Relaxed structures: CdHg3Te4

In CdHg3Te4, every Te atom was replaced by S or Se. Each began in the structure of CdHg3Te4, and the atoms and the lattice relaxed within its symmetry.

CdHg3Te4 (R3m), relaxed in r2SCAN (VASP):
{"group": "R3m", "cell": {"a": 4.652, "c": 45.48}, "sites": [["Cd", "3a", 0, 0, 0.7501], ["Hg", "3a", 0, 0, 0.0001], ["Hg", "3a", 0, 0, 0.2501], ["Hg", "3a", 0, 0, 0.5], ["Te", "3a", 0, 0, 0.1875], ["Te", "3a", 0, 0, 0.4372], ["Te", "3a", 0, 0, 0.6876], ["Te", "3a", 0, 0, 0.9375]]}

CdHg3Te4 (R3m), relaxed in PBEsol (VASP):
{"group": "R3m", "cell": {"a": 4.609, "c": 45.038}, "sites": [["Cd", "3a", 0, 0, 0.2499], ["Hg", "3a", 0, 0, 0.5001], ["Hg", "3a", 0, 0, 0.7499], ["Hg", "3a", 0, 0, 0.9999], ["Te", "3a", 0, 0, 0.0624], ["Te", "3a", 0, 0, 0.3124], ["Te", "3a", 0, 0, 0.5628], ["Te", "3a", 0, 0, 0.8125]]}

CdHg3Te4 (R3m), relaxed in vdW-DF2 (VASP):
{"group": "R3m", "cell": {"a": 4.867, "c": 47.557}, "sites": [["Cd", "3a", 0, 0, 0.7502], ["Hg", "3a", 0, 0, 0.0004], ["Hg", "3a", 0, 0, 0.2501], ["Hg", "3a", 0, 0, 0.4996], ["Te", "3a", 0, 0, 0.1873], ["Te", "3a", 0, 0, 0.4366], ["Te", "3a", 0, 0, 0.6881], ["Te", "3a", 0, 0, 0.9378]]}

CdHg3Te4 (R3m), relaxed in LDA (SIESTA):
{"group": "R3m", "cell": {"a": 4.594, "c": 44.859}, "sites": [["Cd", "3a", 0, 0, 0.7501], ["Hg", "3a", 0, 0, 0.0005], ["Hg", "3a", 0, 0, 0.2501], ["Hg", "3a", 0, 0, 0.4996], ["Te", "3a", 0, 0, 0.1874], ["Te", "3a", 0, 0, 0.4369], ["Te", "3a", 0, 0, 0.6877], ["Te", "3a", 0, 0, 0.9377]]}

CdHg3S4 (R3m), relaxed in r2SCAN (VASP):
{"group": "R3m", "cell": {"a": 4.192, "c": 41.002}, "sites": [["Cd", "3a", 0, 0, 0.2497], ["Hg", "3a", 0, 0, 0.5004], ["Hg", "3a", 0, 0, 0.75], ["Hg", "3a", 0, 0, 0.9997], ["S", "3a", 0, 0, 0.0623], ["S", "3a", 0, 0, 0.312], ["S", "3a", 0, 0, 0.5632], ["S", "3a", 0, 0, 0.8127]]}

CdHg3S4 (R3m), relaxed in PBEsol (VASP):
{"group": "R3m", "cell": {"a": 4.157, "c": 40.647}, "sites": [["Cd", "3a", 0, 0, 0.2498], ["Hg", "3a", 0, 0, 0.5004], ["Hg", "3a", 0, 0, 0.7499], ["Hg", "3a", 0, 0, 0.9996], ["S", "3a", 0, 0, 0.0623], ["S", "3a", 0, 0, 0.3121], ["S", "3a", 0, 0, 0.5632], ["S", "3a", 0, 0, 0.8127]]}

CdHg3S4 (R3m), relaxed in vdW-DF2 (VASP):
{"group": "R3m", "cell": {"a": 4.361, "c": 42.679}, "sites": [["Cd", "3a", 0, 0, 0.7504], ["Hg", "3a", 0, 0, 0.0006], ["Hg", "3a", 0, 0, 0.25], ["Hg", "3a", 0, 0, 0.4991], ["S", "3a", 0, 0, 0.1872], ["S", "3a", 0, 0, 0.4362], ["S", "3a", 0, 0, 0.6886], ["S", "3a", 0, 0, 0.9379]]}

CdHg3Se4 (R3m), relaxed in PBEsol (VASP):
{"group": "R3m", "cell": {"a": 4.34, "c": 42.418}, "sites": [["Cd", "3a", 0, 0, 0.2498], ["Hg", "3a", 0, 0, 0.5004], ["Hg", "3a", 0, 0, 0.7499], ["Hg", "3a", 0, 0, 0.9997], ["Se", "3a", 0, 0, 0.0623], ["Se", "3a", 0, 0, 0.3121], ["Se", "3a", 0, 0, 0.5632], ["Se", "3a", 0, 0, 0.8126]]}

CdHg3Se4 (R3m), relaxed in vdW-DF2 (VASP):
{"group": "R3m", "cell": {"a": 4.569, "c": 44.699}, "sites": [["Cd", "3a", 0, 0, 0.7503], ["Hg", "3a", 0, 0, 0.0006], ["Hg", "3a", 0, 0, 0.25], ["Hg", "3a", 0, 0, 0.4992], ["Se", "3a", 0, 0, 0.1872], ["Se", "3a", 0, 0, 0.4363], ["Se", "3a", 0, 0, 0.6885], ["Se", "3a", 0, 0, 0.9379]]}

CdHg3Se4 (R3m), relaxed in LDA (SIESTA):
{"group": "R3m", "cell": {"a": 4.328, "c": 42.286}, "sites": [["Cd", "3a", 0, 0, 0.7503], ["Hg", "3a", 0, 0, 0.0006], ["Hg", "3a", 0, 0, 0.25], ["Hg", "3a", 0, 0, 0.4994], ["Se", "3a", 0, 0, 0.1872], ["Se", "3a", 0, 0, 0.4366], ["Se", "3a", 0, 0, 0.6881], ["Se", "3a", 0, 0, 0.9378]]}
